Trigonal In2Al5As4Bi3 from first principles

In2Al5As4Bi3 was modelled from In2Al5As4Sb3 (R3m; itself made from AlAs by substitution) by replacing Sb by Bi.

How was it computed?
Structure relaxed by r2SCAN in our DFT code. Relaxed separately: PBEsol (our DFT code), the hybrid revPBE0+SOC (our DFT code) and the machine-learned potential PET-MAD-S 1.6.

Computing times, on virtual CPUs of a shared AMD EPYC server
Method | k-points | One run
r2SCAN (our DFT code) | 7×7×7 | 2.6 min on 2 CPUs
PBEsol (our DFT code) | 7×7×7 | 2.8 min on 1 CPU
SCAN+rVV10 (VASP) | 7×7×7 | not given
r2SCAN+SOC (our DFT code) | 7×7×7 | 4.2 min on 6 CPUs
HSE06 (our DFT code) | 4×4×4 | 90 s on 4 CPUs
revPBE0+SOC (our DFT code) | 4×4×4 | 11 min on 16 CPUs
PET-MAD-S 1.6 | n/a | under 1 s on 1 CPU
One run is the wall time to compute the 14-atom cell from scratch, at fixed geometry with those k-points, plus any analysis of its bands, orbitals and charges, which differs between methods. Semilocal runs correct the energies, forces and stresses of HSE06 (our DFT code) and revPBE0+SOC (our DFT code) for a coarse k-mesh, and a single run's time leaves them out.

revPBE0 is a global hybrid on revPBE. revPBE0 typically makes a semiconductor's gap 0.6 eV too wide.

Where are the atoms?
The crystal is trigonal, R3m (No. 160, hexagonal axes), with a = 4.295 Å, c = 74.233 Å. Its sites are Al 3a (0, 0, 0.9983), 3a (0, 0, 0.7078), 3a (0, 0, 0.8624), 3a (0, 0, 0.5717), 3a (0, 0, 0.2810); As 3a (0, 0, 0.6746), 3a (0, 0, 0.8292), 3a (0, 0, 0.5384), 3a (0, 0, 0.2478); In 3a (0, 0, 0.4270), 3a (0, 0, 0.1506); Bi 3a (0, 0, 0.3883), 3a (0, 0, 0.1114), 3a (0, 0, 0.9615).

What does the calculation predict?
Property | r2SCAN | PBEsol | revPBE0+SOC | PET-MAD-S 1.6
Band gap (eV) | 0.00 | 0.00 | 0.45 | n/a
Formation energy (eV/atom) | −0.258 | −0.107 | n/a | −0.260
Volume per atom (Å³) | 28.24 | 28.01 | 28.52 | 28.21
Bulk modulus (GPa) | n/a | 52 | n/a | 53
Shear modulus (GPa) | n/a | 23 | n/a | 27
Debye temperature from elasticity (K) | n/a | 223 | n/a | 243
Highest TO phonon at Γ (cm⁻¹) | 362 | 352 | n/a | 363

It has no band gap in r2SCAN. It has none in HSE06 either.

What is known of its stability?
At 0 K, r2SCAN finds no imaginary vibration at the zone centre.